Orthorhombic Na4TlMnO4 from first principles

The starting structure is that of Na5MnO4 (Pmn21), with the Na on one of its sites replaced by Tl.

VASP relaxed the atoms and the lattice in PBE+U, with PBE PAW potentials (O, Na_pv, Mn_pv, Tl_d), a 520 eV cutoff, Gaussian smearing of 0.05 eV, U = 3.9 eV on Mn d and 3×4×4 k-points along the computed cell's own vectors. r2SCAN was run once at that geometry, with no U, from the same starting spins. The spins are collinear and spin–orbit coupling is left out, so no moment has an orbital part. An atom's moment is the part within a sphere round it, so the atoms' moments needn't add up to the cell's. In a test, such moments on V to Ni lay typically 0.2 to 0.4 μB from measured ordered moments. In a test, a search of spin orders like the one below ended with antiparallel spins for three in four known antiferromagnets, and with parallel ones for seven in eight ferromagnets.

Computing times, on virtual CPUs of a shared server
Method | k-points | Work | Runs | Total CPU time
PBE+U (VASP) | 3×4×4 | 1 cell of 20 atoms, relaxed | 3 | 83 min
r2SCAN (VASP) | 3×4×4 | 1 cell of 20 atoms, fixed geometry | 1 | 48 min
A total includes any relaxation, mostly from another method's geometry, and further runs for band edges, spin states, other properties or references, whose cells and meshes can differ.

The PBE+U formation energy is against the pure elements, each relaxed by the same method but with no U on Mn. It includes the fitted corrections of Wang et al. (2021) that the Materials Project uses: −0.687 eV for each O and −1.668 eV for each Mn. In a test on known compounds, such values lay typically 0.05 eV per atom from measured enthalpies, and over 0.18 in one case of ten. It doesn't show whether the crystal is stable against other compounds.

The crystal is orthorhombic, Pmn21 (No. 31), with a = 8.591 Å, b = 5.974 Å, c = 5.993 Å. These and the sites are of the conventional cell, and the computed one has 20 atoms.

Element | Site | Position | Spin moment in PBE+U (μB) | Spin moment in r2SCAN (μB)
O | 2a | 0, 0.1168, 0.1664 | −0.01 | 0.03
O | 2a | 0, 0.7392, 0.6844 | −0.01 | 0.03
O | 4b | 0.2058, 0.7408, 0.0813 | −0.01 | 0.03
Na | 4b | 0.1928, 0.3898, 0.2482 | 0.00 | 0.00
Na | 4b | 0.3313, 0.0651, 0.9282 | 0.00 | 0.00
Mn | 2a | 0, 0.8399, 0.9932 | 3.80 | 3.60
Tl | 2a | 0, 0.3244, 0.7332 | 0.01 | 0.02

Property | Method and value
Net spin moment of the 20-atom cell | PBE+U gives 8.00 μB, r2SCAN gives 8.00 μB
Formation energy | PBE+U gives −1.533 eV/atom
Volume | PBE+U gives 15.38 Å³ per atom

In PBE+U the state given has parallel spins, and a gap at the computed k-points. Its spins started with sizes of 5 μB on Mn. The crystal was first relaxed from a start with parallel spins, and one other pattern of signs was then tried at that geometry. The first state is the one given. The other had antiparallel spins that cancel, and lay within 1 meV per atom of Mn of it, above or below. So small a difference leaves the true order open. The relaxation kept the symmetry of the atoms and their starting spins. Any distortions of under 0.02 Å were then averaged out.